Relaxed structures: Co2Rh4Ni5

In Co2Rh4Ni5, every Co atom was replaced by Ru or Au. Each began in the structure of Co2Rh4Ni5, and the atoms and the lattice relaxed within its symmetry.

Co2Rh4Ni5 (P-1), spin-polarized, relaxed in HSE06 (doubtful):
{"group": "P-1", "cell": {"a": 4.54, "b": 5.808, "c": 5.926, "alpha": 107.1, "beta": 105.6, "gamma": 97.61}, "sites": [["Co", "2i", 0.1871, 0.6342, 0.7285], ["Ni", "1a", 0, 0, 0], ["Ni", "2i", 0.263, 0.4527, 0.0932], ["Ni", "2i", 0.3629, 0.274, 0.4438], ["Rh", "2i", 0.0851, 0.8128, 0.3666], ["Rh", "2i", 0.4618, 0.1056, 0.8236]]}

Ru2Rh4Ni5 (P-1), relaxed in HSE06:
{"group": "P-1", "cell": {"a": 4.427, "b": 5.761, "c": 5.782, "alpha": 107.49, "beta": 95.93, "gamma": 104.16}, "sites": [["Ni", "1a", 0, 0, 0], ["Ni", "2i", 0.2704, 0.0895, 0.4494], ["Ni", "2i", 0.3615, 0.4517, 0.2801], ["Rh", "2i", 0.0929, 0.3633, 0.8093], ["Rh", "2i", 0.4602, 0.8196, 0.0883], ["Ru", "2i", 0.1818, 0.7273, 0.6354]]}

Rh4Au2Ni5 (P-1), held on the lattice of Co2Rh4Ni5, spin-polarized, relaxed in PBEsol:
{"group": "P-1", "cell": {"a": 4.429, "b": 5.659, "c": 5.704, "alpha": 107.34, "beta": 104.99, "gamma": 97.21}, "sites": [["Au", "2i", 0.1832, 0.6345, 0.7341], ["Ni", "1a", 0, 0, 0], ["Ni", "2i", 0.273, 0.4522, 0.0951], ["Ni", "2i", 0.3693, 0.275, 0.4546], ["Rh", "2i", 0.0957, 0.8275, 0.3523], ["Rh", "2i", 0.4493, 0.0958, 0.8117]]}

Rh4Au2Ni5 (P-1), held on the lattice of Co2Rh4Ni5, spin-polarized, relaxed in HSE06 (doubtful):
{"group": "P-1", "cell": {"a": 4.54, "b": 5.812, "c": 5.922, "alpha": 107.12, "beta": 105.58, "gamma": 97.66}, "sites": [["Au", "2i", 0.1804, 0.6313, 0.7322], ["Ni", "1a", 0, 0, 0], ["Ni", "2i", 0.2751, 0.4552, 0.0975], ["Ni", "2i", 0.3756, 0.2725, 0.4511], ["Rh", "2i", 0.0953, 0.8299, 0.3562], ["Rh", "2i", 0.4579, 0.0902, 0.816]]}
